AgNi2Al3 (P4/mmm)

AgNi2Al3 was built from IrNi2Al3 (P4/mmm; itself made from NiAl by substitution) by replacing Ir by Ag.

Method
We optimised the atoms and lattice with plane-wave PBEsol in VASP, keeping the symmetry. For comparison we relaxed it with the machine-learned potential MACE-MPA-0.

Computing times, on virtual CPUs of a shared server
Method | k-points | One run
PBEsol (VASP) | 13×13×5 | 70 s on 1 CPU
r2SCAN (VASP) | 13×13×5 | 3.9 min on 2 CPUs
MACE-MPA-0 | n/a | under 1 s on 1 CPU
One run is the wall time to compute the 6-atom cell from scratch, at fixed geometry with those k-points, plus any analysis of its bands, orbitals and charges, which differs between methods.

The density of states is a broadened average over interpolated bands, and can be 20% or more from the value at the Fermi level itself. The properties listed below are for a state with no moment on Ni.

Properties
Method | Formation energy (eV/atom) | Volume per atom (Å³) | Bulk modulus (GPa) | Density of states at E_F (states/eV per atom)
PBEsol | −0.486 | 13.11 | n/a | 0.31
MACE-MPA-0 | −0.448 | 13.45 | 126 | n/a

It has no band gap in PBEsol.

Stability
At 0 K, MACE-MPA-0 finds no imaginary vibration in a supercell of 24 atoms.

Structure
The crystal is tetragonal (P4/mmm). Its primitive cell in POSCAR format:
AgNi2Al3
1.0
2.8608 0 0
0 2.8608 0
0 0 9.6127
Al Ni Ag
3 2 1
Direct
0.5 0.5 0.7974
0.5 0.5 0.2026
0.5 0.5 0.5
0 0 0.6511
0 0 0.3489
0 0 0